Trigonal RbNiBiF6 from first principles

RbNiBiF6 was derived from RbNiSbF6 (P3) by replacing Sb by Bi.

Our DFT code relaxed the cell in HSE06, with our DFT code's soft PAW datasets, plane waves to 420 eV, Gaussian smearing of 0.02 eV, and energies, forces and stresses corrected to twice the k-points along each axis by r2SCAN's change. A copy was also relaxed with r2SCAN (our DFT code) and the machine-learned potential CHGNet 0.3.0.

Computing times, on virtual CPUs of a shared Intel Xeon server
Method | k-points | One run
HSE06 (our DFT code) | 3×3×3 | 4.8 min on 1 CPU
r2SCAN (our DFT code) | 5×5×5 | 2.2 min on 2 CPUs
r2SCAN+rVV10 (our DFT code) | 5×5×5 | 2.2 min on 1 CPU
PBEsol0 (our DFT code) | 4×4×4 | 2.8 min on 4 CPUs
CHGNet 0.3.0 | n/a | under 1 s on 1 CPU
PBEsol+DMFT (w2dynamics) | 8×8×6 | not given
One run is the wall time to compute the 9-atom cell from scratch, at fixed geometry with those k-points, plus any analysis of its bands, orbitals and charges, which differs between methods. Semilocal runs correct the energies, forces and stresses of HSE06 (our DFT code) and PBEsol0 (our DFT code) for a coarse k-mesh, and a single run's time leaves them out. DMFT's k-points and times are for primitive cells, which can have fewer atoms, and one run covers its bands and all the iterations of its loop.

Spin-orbit coupling is left out of the properties listed below, though the crystal holds Bi. The HSE06 k-mesh is coarse, which can put its gap about 0.1 eV off. Bulk RbNiBiF6 was computed with parallel spins. At its relaxed geometry under PBEsol, the lower of two antiparallel starts ends within 15 meV per magnetic atom, so the true order is left open.

Property | HSE06 | r2SCAN | CHGNet 0.3.0
Band gap (eV) | 5.72 | 3.33 | n/a
Formation energy (eV/atom) | −2.544 | −2.547 | n/a
Spin moment per atom (μB) | 0.22 | 0.22 | n/a
Volume per atom (Å³) | 18.58 | 17.21 | 19.01

r2SCAN+rVV10 in our DFT code disagrees on the volume per atom, giving 14.68 Å³. LDA in the program GPAW disagrees on the band gap, giving 1.15 eV. The Bethe-Salpeter method HSE06+BSE in the program VASP has no result, as its attraction between an electron and a hole came out nearly as large as the gap, or larger. Dynamical mean-field theory (PBEsol+DMFT in w2dynamics; U = 8.9 eV and J = 0.93 eV on Ni d; a static U of 12 eV on F p) describes the paramagnet at 600 K. Such results depend on U and J, and a gap is typically 0.6 eV off. The paramagnet is an insulator, whose states are 81% Ni d just below the gap and 4% just above. It has a gap of about 6.7 eV and unscreened d moments of up to 1.9 μB.

At 0 K, HSE06 finds no imaginary vibration at the zone centre.

data_RbNiBiF6
_symmetry_space_group_name_H-M 'P3'
_symmetry_Int_Tables_number 143
_cell_length_a 5.748
_cell_length_b 5.748
_cell_length_c 5.844
_cell_angle_alpha 90
_cell_angle_beta 90
_cell_angle_gamma 120
loop_
_atom_site_label
_atom_site_fract_x
_atom_site_fract_y
_atom_site_fract_z
F1 0.0613 0.3607 0.6309
F2 0.5842 0.0042 0.259
Ni1 0.3333 0.6667 0.4449
Rb1 0 0 0.9897
Bi1 0.6667 0.3333 0.4987